VW2MoSi8 (P2/m)

The starting structure is that of WSi2 (I4/mmm), with 1/4 of the W replaced by Mo and 1/4 of the W replaced by V in one ordered arrangement.

We optimised the atoms and lattice with plane-wave r2SCAN in VASP, keeping the symmetry. For comparison we relaxed it with PBE (GPAW) and the machine-learned potential PET-MAD-S 1.6.

Computing times, on virtual CPUs of a shared server
Method | k-points | One run
r2SCAN (VASP) | 7×7×4 | not given
r2SCAN (GPAW) | 7×7×4 | 3.6 min on 8 CPUs
PBE (GPAW) | 7×7×4 | 3.2 min on 4 CPUs
PET-MAD-S 1.6 | n/a | under 1 s on 1 CPU
One run is the wall time to compute the 12-atom cell from scratch, at fixed geometry with those k-points, plus any analysis of its bands, orbitals and charges, which differs between methods.

The density of states is a broadened average over interpolated bands, and can be 20% or more from the value at the Fermi level itself.

The crystal is monoclinic (P2/m). Its primitive cell in extended XYZ format, in Å:
12
Lattice="0.001 4.5052 0 0 0 -4.508 -7.8108 -0.0084 0" pbc="T T T"
Si -7.165 1.117 0
Si -0.644 3.38 0
Si -3.267 3.406 0
Si -4.543 1.09 0
Si -1.346 0.001 -2.254
Si -2.639 2.253 -2.254
Si -5.171 2.243 -2.254
Si -6.464 4.496 -2.254
V -3.905 -0.004 -2.254
Mo 0.001 2.253 -2.254
W -5.856 3.364 0
W -1.954 1.132 0

Property | r2SCAN | PBE | PET-MAD-S 1.6
Formation energy (eV/atom) | −0.369 | −0.396 | −0.379
Volume per atom (Å³) | 13.22 | 13.50 | 13.09
Bulk modulus (GPa) | n/a | n/a | 194
Density of states within 0.4 eV of E_F (states/eV per atom) | 0.24 | 0.26 | n/a

It has no band gap in r2SCAN, and the states at the Fermi level are mainly V d and W d.

At 0 K, PET-MAD-S 1.6 finds no imaginary vibration in a supercell of 48 atoms.